Relaxed structures: Al4P3As

The amount of Zn in Al4P3As was varied, by putting it in place of one Al atom (site 4 of 4) in cells of 32, 16 and 8 atoms. In each cell the atoms and the lattice relaxed.

Al4P3As (Pm), relaxed in LDA (VASP):
{"group": "Pm", "cell": {"a": 6.366, "b": 3.878, "c": 6.71, "beta": 90.0}, "sites": [["Al", "1a", 0.0042, 0, 0.3265], ["Al", "1a", 0.4898, 0, 0.6664], ["Al", "1b", 0.0038, 0.5, 0.8404], ["Al", "1b", 0.5028, 0.5, 0.1668], ["As", "1a", 0.873, 0, 0.6657], ["P", "1a", 0.3763, 0, 0.3305], ["P", "1b", 0.3747, 0.5, 0.8357], ["P", "1b", 0.8754, 0.5, 0.168]]}

Zn substituting for Al (site 4 of 4) in Al4P3As (Pm), 6.25% Zn, relaxed in r2SCAN (VASP):
32
Lattice="6.4326 0 6.7634 -6.4296 0 6.7605 6.4311 -7.7335 0.0014" pbc="T T T"
P 4.014 -5.793 1.112
Al 3.287 -3.84 2.257
As 0.84 0 2.27
P 4.019 -3.859 4.52
P -2.424 0 4.532
Al -0.045 0 4.528
P 4.028 0 4.535
Al -0.034 -3.866 4.552
Al 6.397 -3.867 4.554
P 0.815 -5.798 5.636
P 7.248 -5.806 5.624
Al 9.639 -5.82 5.636
P 0.816 -1.928 5.622
Al 3.208 -1.913 5.634
Al 3.205 -5.791 5.656
Al -3.226 -1.943 5.654
Al -0.05 -5.821 7.832
Al 6.379 -5.793 7.815
Al -0.052 -1.941 7.814
Al 6.381 -1.912 7.834
P 4.036 -5.805 7.862
P -2.395 -1.928 7.86
P 4.015 -1.94 7.874
As 0.831 -3.875 9.028
Al 3.288 -3.894 9.019
As 7.263 -3.859 9.029
Zn -3.145 0 9.043
As 0.821 0 9.032
Al 3.275 0 9.034
P 4.021 -3.874 11.282
Al -0.049 0 11.325
P 0.816 -1.936 12.398

Zn substituting for Al (site 4 of 4) in Al4P3As (Pm), 6.25% Zn, relaxed in PBEsol (GPAW):
32
Lattice="6.4342 0 6.7678 -6.432 0 6.7657 6.4331 -7.7323 0.0011" pbc="T T T"
P 4.013 -5.792 1.11
Al 3.294 -3.837 2.257
As 0.86 0 2.275
P 4.017 -3.859 4.525
P -2.427 0 4.537
Al -0.049 0 4.529
P 4.021 0 4.52
Al -0.037 -3.866 4.558
Al 6.396 -3.867 4.559
P 0.815 -5.798 5.64
P 7.25 -5.806 5.627
Al 9.642 -5.822 5.638
P 0.817 -1.926 5.626
Al 3.209 -1.91 5.636
Al 3.206 -5.789 5.662
Al -3.227 -1.943 5.661
Al -0.051 -5.824 7.838
Al 6.377 -5.792 7.819
Al -0.056 -1.94 7.818
Al 6.382 -1.908 7.839
P 4.03 -5.819 7.873
P -2.403 -1.914 7.872
P 4.015 -1.94 7.877
As 0.833 -3.874 9.036
Al 3.295 -3.896 9.024
As 7.266 -3.858 9.037
Zn -3.138 0 9.045
As 0.823 0 9.04
Al 3.279 0 9.042
P 4.019 -3.874 11.291
Al -0.054 0 11.334
P 0.816 -1.935 12.406

Zn substituting for Al (site 4 of 4) in Al4P3As (Pm), 6.25% Zn, relaxed in LDA (VASP):
32
Lattice="6.3909 0 6.72 -6.3885 0 6.7177 6.3897 -7.6878 0.0011" pbc="T T T"
P 3.988 -5.759 1.103
Al 3.269 -3.815 2.241
As 0.854 0 2.257
Al -0.035 -3.843 4.525
P 3.99 -3.838 4.493
Al 6.355 -3.844 4.526
P -2.409 0 4.504
Al -0.045 0 4.498
P 3.992 0 4.482
P 0.809 -5.765 5.598
Al 3.185 -5.758 5.623
P 7.201 -5.772 5.588
Al 9.577 -5.788 5.596
Al -3.205 -1.93 5.622
P 0.811 -1.916 5.587
Al 3.188 -1.899 5.595
Al -0.047 -5.789 7.784
P 4.001 -5.789 7.822
Al 6.335 -5.761 7.767
P -2.389 -1.899 7.821
Al -0.055 -1.927 7.766
P 3.989 -1.929 7.821
Al 6.343 -1.898 7.785
As 0.826 -3.851 8.97
Al 3.27 -3.873 8.96
As 7.216 -3.837 8.971
Zn -3.122 0 8.98
As 0.818 0 8.975
Al 3.257 0 8.976
P 3.991 -3.85 11.212
Al -0.053 0 11.251
P 0.811 -1.923 12.317

Zn substituting for Al (site 4 of 4) in Al4P3As (Pm), 12.5% Zn, relaxed in r2SCAN (VASP):
16
Lattice="6.4129 -3.8679 -0.0044 -6.4129 -3.8679 0.0044 0.0046 3.8679 -6.7692" pbc="T T T"
P -2.402 -1.927 -5.662
Al -0.052 -1.947 -5.703
P 4.011 -1.941 -5.667
Al -0.052 1.947 -5.703
As 0.831 -3.868 -4.495
Zn -3.132 0 -4.49
As 0.823 0 -4.499
Al 3.283 0 -4.522
P -2.418 -3.868 -2.24
Al -0.038 -3.868 -2.22
P 4.011 -3.868 -2.246
Al -0.04 0 -2.202
P 0.812 -5.797 -1.131
Al 3.207 -1.953 -1.125
Al -3.205 -1.915 -1.12
P 0.812 -1.938 -1.131

Zn substituting for Al (site 4 of 4) in Al4P3As (Pm), 12.5% Zn, relaxed in PBEsol (GPAW):
16
Lattice="6.406 -3.8709 -0.0013 -6.406 -3.8709 0.0013 0.0014 3.8709 -6.7679" pbc="T T T"
P 3.994 -1.956 -5.656
P -2.412 -1.915 -5.655
Al -0.059 -1.949 -5.7
Al -0.059 1.949 -5.7
As 0.843 -3.871 -4.496
Zn -3.126 0 -4.493
As 0.826 0 -4.498
Al 3.29 0 -4.525
P 3.997 -3.871 -2.259
P -2.421 -3.871 -2.24
Al -0.041 -3.871 -2.22
Al -0.044 0 -2.2
P 0.811 -5.802 -1.131
Al 3.207 -1.957 -1.121
Al -3.199 -1.914 -1.12
P 0.811 -1.94 -1.131

Zn substituting for Al (site 4 of 4) in Al4P3As (Pm), 12.5% Zn, relaxed in LDA (VASP):
16
Lattice="6.3746 -3.8382 -0.0014 -6.3746 -3.8382 0.0014 0.0015 3.8382 -6.7222" pbc="T T T"
Al -0.06 -1.934 -5.662
Al -0.06 1.934 -5.662
P -2.398 -1.896 -5.616
P 3.976 -1.942 -5.618
As 0.845 -3.838 -4.462
Zn -3.117 0 -4.463
As 0.823 0 -4.466
Al 3.27 0 -4.492
P -2.406 -3.838 -2.226
Al -0.041 -3.838 -2.206
P 3.979 -3.838 -2.249
Al -0.046 0 -2.187
P 0.809 -5.753 -1.122
Al -3.185 -1.898 -1.112
P 0.809 -1.923 -1.122
Al 3.189 -1.94 -1.114

Zn substituting for Al (site 4 of 4) in Al4P3As (Pm), 25% Zn, relaxed in r2SCAN (VASP):
8
Lattice="0 -3.8454 0 6.4525 0 -0.0027 -0.0028 0 6.7449" pbc="T T T"
P 4.04 -1.923 1.095
Al 6.392 -1.923 1.062
As 0.831 0 2.267
Zn 3.272 0 2.258
P 4.037 0 4.508
Al 6.408 0 4.54
P 0.823 -1.923 5.62
Al 3.222 -1.923 5.617

Zn substituting for Al (site 4 of 4) in Al4P3As (Pm), 25% Zn, relaxed in PBEsol (GPAW):
8
Lattice="0 -3.8435 0 6.4515 0 -0.0006 -0.0006 0 6.727" pbc="T T T"
P 4.026 -1.922 1.11
Al 6.38 -1.922 1.063
Zn 3.284 0 2.246
As 0.854 0 2.26
P 4.03 0 4.482
Al 6.401 0 4.531
P 0.827 -1.922 5.605
Al 3.227 -1.922 5.607

Zn substituting for Al (site 4 of 4) in Al4P3As (Pm), 25% Zn, relaxed in LDA (VASP):
8
Lattice="0 -3.8152 0 6.4116 0 -0.0002 -0.0002 0 6.6754" pbc="T T T"
P 4 -1.908 1.106
Al 6.339 -1.908 1.06
As 0.855 0 2.243
Zn 3.26 0 2.228
P 4.006 0 4.442
Al 6.362 0 4.495
P 0.823 -1.908 5.563
Al 3.207 -1.908 5.564
